Relaxed structures: MgSO4

In MgSO4, one S atom in 4 was replaced by V, Se or Te. All runs used one cell of 24 atoms, in which the atoms and the lattice relaxed.

MgSO4 (I-4), relaxed in r2SCAN (VASP):
{"group": "I-4", "cell": {"a": 5.185, "c": 7.582}, "sites": [["Mg", "2a", 0, 0, 0], ["O", "8g", 0.1045, 0.7074, 0.8606], ["S", "2d", 0, 0.5, 0.75]]}

MgSO4 (I-4), relaxed in SCAN (VASP):
{"group": "I-4", "cell": {"a": 5.178, "c": 7.574}, "sites": [["Mg", "2a", 0, 0, 0], ["O", "8g", 0.1031, 0.7078, 0.8605], ["S", "2d", 0, 0.5, 0.75]]}

V substituting for S in MgSO4 (I-4), 1 in 4, spin-polarized, relaxed in r2SCAN (VASP):
{"group": "I-4", "cell": {"a": 7.565, "c": 15.749}, "sites": [["Mg", "8g", 0.2305, 0.7588, 0.869], ["O", "8g", 0.0413, 0.6544, 0.803], ["O", "8g", 0.0635, 0.1449, 0.0537], ["O", "8g", 0.0719, 0.166, 0.5645], ["O", "8g", 0.084, 0.6347, 0.3032], ["S", "2a", 0, 0, 0], ["S", "2c", 0, 0.5, 0.25], ["S", "2d", 0, 0.5, 0.75], ["V", "2b", 0, 0, 0.5]]}

V substituting for S in MgSO4 (I-4), 1 in 4, spin-polarized, relaxed in PBEsol (VASP):
{"group": "I-4", "cell": {"a": 7.622, "c": 15.863}, "sites": [["Mg", "8g", 0.2305, 0.7586, 0.8692], ["O", "8g", 0.0435, 0.6535, 0.803], ["O", "8g", 0.065, 0.144, 0.0536], ["O", "8g", 0.0782, 0.1618, 0.5636], ["O", "8g", 0.0876, 0.632, 0.3031], ["S", "2a", 0, 0, 0], ["S", "2c", 0, 0.5, 0.25], ["S", "2d", 0, 0.5, 0.75], ["V", "2b", 0, 0, 0.5]]}

Se substituting for S in MgSO4 (I-4), 1 in 4, relaxed in r2SCAN (VASP):
{"group": "I-4", "cell": {"a": 7.385, "c": 15.263}, "sites": [["Mg", "8g", 0.2413, 0.7532, 0.8726], ["O", "8g", 0.0426, 0.658, 0.8047], ["O", "8g", 0.0447, 0.1775, 0.5611], ["O", "8g", 0.0518, 0.1544, 0.0551], ["O", "8g", 0.0598, 0.6517, 0.3049], ["S", "2a", 0, 0, 0], ["S", "2c", 0, 0.5, 0.25], ["S", "2d", 0, 0.5, 0.75], ["Se", "2b", 0, 0, 0.5]]}

Se substituting for S in MgSO4 (I-4), 1 in 4, relaxed in PBEsol (VASP):
{"group": "I-4", "cell": {"a": 7.438, "c": 15.326}, "sites": [["Mg", "8g", 0.2418, 0.753, 0.8728], ["O", "8g", 0.0443, 0.6574, 0.8047], ["O", "8g", 0.0445, 0.1777, 0.5611], ["O", "8g", 0.053, 0.1539, 0.0551], ["O", "8g", 0.0607, 0.6513, 0.305], ["S", "2a", 0, 0, 0], ["S", "2c", 0, 0.5, 0.25], ["S", "2d", 0, 0.5, 0.75], ["Se", "2b", 0, 0, 0.5]]}

Te substituting for S in MgSO4 (I-4), 1 in 4, relaxed in r2SCAN (VASP):
{"group": "I-4", "cell": {"a": 7.499, "c": 15.503}, "sites": [["Mg", "8g", 0.2289, 0.7589, 0.869], ["O", "8g", 0.0336, 0.6583, 0.8035], ["O", "8g", 0.0543, 0.1504, 0.0545], ["O", "8g", 0.0553, 0.1896, 0.5668], ["O", "8g", 0.075, 0.6419, 0.3041], ["S", "2a", 0, 0, 0], ["S", "2c", 0, 0.5, 0.25], ["S", "2d", 0, 0.5, 0.75], ["Te", "2b", 0, 0, 0.5]]}

Te substituting for S in MgSO4 (I-4), 1 in 4, relaxed in PBEsol (VASP):
{"group": "I-4", "cell": {"a": 7.535, "c": 15.57}, "sites": [["Mg", "8g", 0.2295, 0.7586, 0.8693], ["O", "8g", 0.0347, 0.6584, 0.8036], ["O", "8g", 0.0537, 0.191, 0.5668], ["O", "8g", 0.0546, 0.1507, 0.0545], ["O", "8g", 0.0751, 0.6421, 0.3042], ["S", "2a", 0, 0, 0], ["S", "2c", 0, 0.5, 0.25], ["S", "2d", 0, 0.5, 0.75], ["Te", "2b", 0, 0, 0.5]]}

Te substituting for S in MgSO4 (I-4), 1 in 4, relaxed in SCAN (VASP):
{"group": "I-4", "cell": {"a": 7.476, "c": 15.491}, "sites": [["Mg", "8g", 0.2287, 0.7587, 0.869], ["O", "8g", 0.0335, 0.6584, 0.8034], ["O", "8g", 0.0542, 0.1909, 0.567], ["O", "8g", 0.0549, 0.1503, 0.0544], ["O", "8g", 0.0759, 0.6415, 0.304], ["S", "2a", 0, 0, 0], ["S", "2c", 0, 0.5, 0.25], ["S", "2d", 0, 0.5, 0.75], ["Te", "2b", 0, 0, 0.5]]}
